Computed properties of Mg3Lu2Sc (P-3m1)

This crystal was modelled from MgLu (Pm-3m) by replacing 33.3% of the Lu by Sc in an ordered pattern.

The geometry is from PBEsol (VASP, 500 eV cutoff) under symmetry constraints. Values from the machine-learned potential PET-OMAD-S and LDA (GPAW) follow a separate relaxation.

Computing times, on virtual CPUs of a shared Intel Xeon server
Method | k-points | One run
PBEsol (VASP) | 8×8×6 | not given
LDA (GPAW) | 8×8×6 | 3 min on 2 CPUs
PET-OMAD-S | n/a | under 1 s on 1 CPU
One run is the wall time to compute the 6-atom cell from scratch, at fixed geometry with those k-points, plus any analysis of its bands, orbitals and charges, which differs between methods.

The density of states is a broadened average over interpolated bands, and can be 20% or more from the value at the Fermi level itself.

The crystal is trigonal (P-3m1). Its primitive cell in fractional coordinates:
a, b, c = 5.144, 5.144, 6.319 Å; α, β, γ = 90°, 90°, 60°
Mg 0 0 0.0048
Mg 0.3333 0.3333 0.3286
Mg 0.6667 0.6667 0.6667
Sc 0.6667 0.6667 0.1667
Lu 0 0 0.4998
Lu 0.3333 0.3333 0.8336

Formation energy (eV/atom): PBEsol gives −0.022, PET-OMAD-S gives −0.009, LDA gives −0.014
Volume per atom (Å³): PBEsol gives 24.13, PET-OMAD-S gives 24.03, LDA gives 22.98
Bulk modulus (GPa): PET-OMAD-S gives 47
Density of states within 0.4 eV of E_F (states/eV per atom): PBEsol gives 1.02, LDA gives 1.01
Shear modulus (GPa): PET-OMAD-S gives 23
Debye temperature from elasticity (K): PET-OMAD-S gives 238

It has no band gap in PBEsol, and the states at the Fermi level are mainly Lu d and Sc d. Local-orbital rev-vdW-DF2 in the program CP2K has no result, as it failed a test of convergence.

At 0 K, PBEsol in the program GPAW finds no imaginary vibration at the zone centre. Its PBEsol energy of mixing from MgLu and MgSc in the Pm-3m structure is +6 meV/atom.